Relaxed structures: Mg2InSn

The amount of Pb in Mg2InSn was varied, by putting it in place of one Mg atom in cells of 32, 16 and 8 atoms. In each cell the atoms and the lattice relaxed.

Mg2InSn (Cmmm), relaxed in PBE:
{"group": "Cmmm", "cell": {"a": 6.571, "b": 8.662, "c": 3.361}, "sites": [["In", "2a", 0, 0, 0], ["Mg", "4f", 0.25, 0.25, 0.5], ["Sn", "2b", 0, 0.5, 0]]}

Pb substituting for Mg in Mg2InSn (Cmmm), 6.25% Pb, relaxed in PBE:
{"group": "C2/m", "cell": {"a": 13.355, "b": 13.381, "c": 10.948, "beta": 127.21}, "sites": [["In", "8j", 0.0007, 0.371, 0.7574], ["In", "8j", 0.0017, 0.124, 0.7504], ["Mg", "2a", 0, 0, 0], ["Mg", "2b", 0, 0.5, 0], ["Mg", "2c", 0, 0, 0.5], ["Mg", "4e", 0.25, 0.25, 0], ["Mg", "4f", 0.25, 0.25, 0.5], ["Mg", "4g", 0, 0.2501, 0], ["Mg", "4h", 0, 0.2489, 0.5], ["Mg", "4i", 0.2481, 0.5, 0.9967], ["Mg", "4i", 0.2483, 0, 0.4995], ["Pb", "2d", 0, 0.5, 0.5], ["Sn", "8j", 0.2412, 0.1285, 0.2423], ["Sn", "8j", 0.2499, 0.1245, 0.7501]]}

Pb substituting for Mg in Mg2InSn (Cmmm), 12.5% Pb, relaxed in PBE:
{"group": "C2/m", "cell": {"a": 10.907, "b": 13.533, "c": 6.626, "beta": 125.84}, "sites": [["In", "8j", 0.2375, 0.1282, 0.9907], ["Mg", "2a", 0, 0, 0], ["Mg", "2c", 0, 0, 0.5], ["Mg", "2d", 0, 0.5, 0.5], ["Mg", "4g", 0, 0.2568, 0], ["Mg", "4h", 0, 0.2557, 0.5], ["Pb", "2b", 0, 0.5, 0], ["Sn", "8j", 0.2396, 0.1286, 0.4831]]}

Pb substituting for Mg in Mg2InSn (Cmmm), 25% Pb, relaxed in PBE:
8
Lattice="3.3632 -3.3228 -4.5319 3.3632 3.3228 4.5319 3.3632 -3.3907 4.5857" pbc="T T T"
Pb 1.682 -1.661 -2.266
Sn 3.363 -3.357 0.027
In 0 0 0
In 3.363 0 0
Mg 1.682 -1.695 2.293
Mg 5.045 -1.695 2.293
Mg 1.682 1.661 2.266
Sn 3.363 -0.034 4.559
